Relaxed structures: CdHgTe2

One point defect at a time was put into CdHgTe2: Te-on-Cd antisite; Hg-on-Te antisite (next to 3 Cd and 1 Hg). The perfect cell has 28 atoms. Its lattice was held, and the atoms relaxed.

A neutral Te-on-Cd antisite in CdHgTe2 (R3m), 28-atom cell, spin-polarized, relaxed in PBE (VASP):
28
Lattice="-7.0465 -1.3561 -7.6548 2.3488 6.7805 -7.6548 4.6977 -5.4244 -7.6548" pbc="T T T"
Te -0.121 -0.009 -20.082
Te 2.558 -1.246 -16.403
Te -0.033 2.661 -16.293
Te -2.274 -1.42 -16.193
Cd -2.397 1.269 -15.404
Cd 6.963 1.339 -15.265
Cd 2.318 1.407 -15.325
Te 0.774 -3.159 -14.989
Te -2.41 1.382 -12.517
Te 2.305 1.387 -12.471
Te -0.008 -2.702 -12.2
Hg -4.795 0.057 -11.659
Hg -2.414 4.117 -11.687
Hg -2.483 -4.083 -11.521
Hg -0.062 0.148 -11.486
Hg 2.298 4.09 -11.508
Hg 2.395 -4.089 -11.359
Hg 4.55 0.033 -11.309
Te -4.719 -0.232 -8.722
Te -0.06 0.017 -8.619
Te 2.371 4.096 -8.634
Te 2.333 -4.013 -8.516
Cd -2.34 -1.437 -7.683
Cd 2.353 -1.227 -7.731
Cd 0.069 2.715 -7.673
Te -2.375 -1.312 -4.821
Te 2.281 -1.323 -4.843
Te -0.09 2.786 -4.814

A neutral Hg-on-Te antisite (next to 3 Cd and 1 Hg) in CdHgTe2 (R3m), 28-atom cell, relaxed in PBE (VASP):
{"group": "R3", "cell": {"a": 12.429, "c": 22.964}, "sites": [["Cd", "3a", 0, 0, 0.1361], ["Cd", "9b", 0.0511, 0.4418, 0.4791], ["Cd", "9b", 0.1399, 0.7132, 0.1422], ["Hg", "3a", 0, 0, 0.6985], ["Hg", "3a", 0, 0, 0.8344], ["Hg", "9b", 0.0665, 0.2449, 0.3015], ["Hg", "9b", 0.127, 0.7117, 0.6297], ["Te", "3a", 0, 0, 0.2618], ["Te", "9b", 0.0467, 0.2333, 0.4287], ["Te", "9b", 0.0468, 0.2418, 0.9337], ["Te", "9b", 0.1405, 0.7103, 0.7597], ["Te", "9b", 0.1629, 0.7102, 0.2651]]}
